Trigonal Mn2Fe5Co from first principles

The starting structure is that of MnFe3 (P-6m2), with 1/6 of the Fe replaced by Co in one ordered arrangement.

Method
The DFT code relaxed the cell in PBEsol, with the DFT code's soft PAW datasets, plane waves to 420 eV, Gaussian smearing of 0.1 eV. That geometry also served for the hybrid HSE06. A copy was also relaxed with the machine-learned potential MACE-MPA-0.

Computing times, on virtual CPUs of a shared AMD EPYC server
Method | k-points | One run
PBEsol | 17×17×2 | 44 s on 1 CPU
r2SCAN | 17×17×2 | 39 s on 1 CPU
HSE06 | 16×16×2 | 60 s on 8 CPUs
HISS | 16×16×2 | 55 s on 8 CPUs
MACE-MPA-0 | n/a | under 1 s on 1 CPU
One run is the wall time to compute the 8-atom cell from scratch, at fixed geometry with those k-points, plus any analysis of its bands, orbitals and charges, which differs between methods.

The properties listed below are for a state with no moment on Co, Fe or Mn. The formation energy's elemental references include antiferromagnetic fcc Mn. HSE06 tends to make a metal's bands too wide and its moments too large, so a GGA is often nearer to measurement. The density of states is a broadened average over interpolated bands, and can be 20% or more from the value at the Fermi level itself.

Structure
The crystal is trigonal (P3m1). Its primitive cell in POSCAR format:
Mn2Fe5Co
1.0
2.4355 0 0
-1.2177 2.1092 0
0 0 15.4599
Mn Fe Co
2 5 1
Direct
0.6667 0.3333 0.0012
0.6667 0.3333 0.4997
0.6667 0.3333 0.2503
0.3333 0.6667 0.1251
0.3333 0.6667 0.3746
0.6667 0.3333 0.7485
0.3333 0.6667 0.6254
0.3333 0.6667 0.8753

Properties
Property | PBEsol | HSE06 | MACE-MPA-0
Formation energy (eV/atom) | −0.037 | n/a | 0.060
Volume per atom (Å³) | 9.93 | n/a | 10.46
Bulk modulus (GPa) | 319 | n/a | 184
Density of states at E_F (states/eV per atom) | 1.24 | 0.75 | n/a

It has no band gap in PBEsol, and the states at the Fermi level are mainly Fe d and Mn d. It has none in HSE06 or HISS either. r2SCAN in a DFT program disagrees on the formation energy, giving 0.563 eV/atom. The force field MEAM disagrees on the volume per atom, giving 11.79 Å³.

Stability
At 0 K, PBEsol finds no imaginary vibration at the zone centre.